Relaxed structures: NiAl2In

Biaxial strain was applied to NiAl2In in the (001) plane. Positive strain is tensile. Indices refer to the conventional cell of the ordered crystal (P2/m). On the hexagonal axes of the simpler crystal in which In and Al aren't told apart, (001) is of the type {0001}. The atoms and the rest of the lattice relaxed, so that the only stress is the imposed one.

NiAl2In (P2/m), relaxed in PBE (VASP):
{"group": "P2/m", "cell": {"a": 5.287, "b": 3.041, "c": 8.613, "beta": 101.73}, "sites": [["Al", "1a", 0, 0, 0], ["Al", "1e", 0.5, 0.5, 0], ["Al", "2n", 0.2615, 0.5, 0.2861], ["In", "2m", 0.2427, 0, 0.7278], ["Ni", "1f", 0, 0.5, 0.5], ["Ni", "1g", 0.5, 0, 0.5]]}

NiAl2In (P2/m), -2.4% biaxial strain in the (001) plane, relaxed in PBE (VASP):
{"group": "P2/m", "cell": {"a": 5.163, "b": 2.967, "c": 8.762, "beta": 101.19}, "sites": [["Al", "1a", 0, 0, 0], ["Al", "1e", 0.5, 0.5, 0], ["Al", "2n", 0.2615, 0.5, 0.2858], ["In", "2m", 0.2425, 0, 0.7286], ["Ni", "1f", 0, 0.5, 0.5], ["Ni", "1g", 0.5, 0, 0.5]]}

NiAl2In (P2/m), -1.2% biaxial strain in the (001) plane, relaxed in PBE (VASP):
{"group": "P2/m", "cell": {"a": 5.226, "b": 3.003, "c": 8.694, "beta": 101.48}, "sites": [["Al", "1a", 0, 0, 0], ["Al", "1e", 0.5, 0.5, 0], ["Al", "2n", 0.2615, 0.5, 0.286], ["In", "2m", 0.2426, 0, 0.7281], ["Ni", "1f", 0, 0.5, 0.5], ["Ni", "1g", 0.5, 0, 0.5]]}

NiAl2In (P2/m), +1.2% biaxial strain in the (001) plane, relaxed in PBE (VASP):
{"group": "P2/m", "cell": {"a": 5.353, "b": 3.076, "c": 8.56, "beta": 101.98}, "sites": [["Al", "1a", 0, 0, 0], ["Al", "1e", 0.5, 0.5, 0], ["Al", "2n", 0.2615, 0.5, 0.2865], ["In", "2m", 0.2428, 0, 0.7273], ["Ni", "1f", 0, 0.5, 0.5], ["Ni", "1g", 0.5, 0, 0.5]]}

NiAl2In (P2/m), +2.4% biaxial strain in the (001) plane, relaxed in PBE (VASP):
{"group": "P2/m", "cell": {"a": 5.417, "b": 3.113, "c": 8.516, "beta": 102.27}, "sites": [["Al", "1a", 0, 0, 0], ["Al", "1e", 0.5, 0.5, 0], ["Al", "2n", 0.2614, 0.5, 0.2871], ["In", "2m", 0.2429, 0, 0.7267], ["Ni", "1f", 0, 0.5, 0.5], ["Ni", "1g", 0.5, 0, 0.5]]}

NiAl2In (P2/m), +2.4% biaxial strain in the (001) plane, other dimensions held, relaxed in PBE (VASP):
{"group": "P2/m", "cell": {"a": 5.417, "b": 3.113, "c": 8.621, "beta": 102.01}, "sites": [["Al", "1a", 0, 0, 0], ["Al", "1e", 0.5, 0.5, 0], ["Al", "2n", 0.2622, 0.5, 0.2885], ["In", "2m", 0.2423, 0, 0.7262], ["Ni", "1f", 0, 0.5, 0.5], ["Ni", "1g", 0.5, 0, 0.5]]}
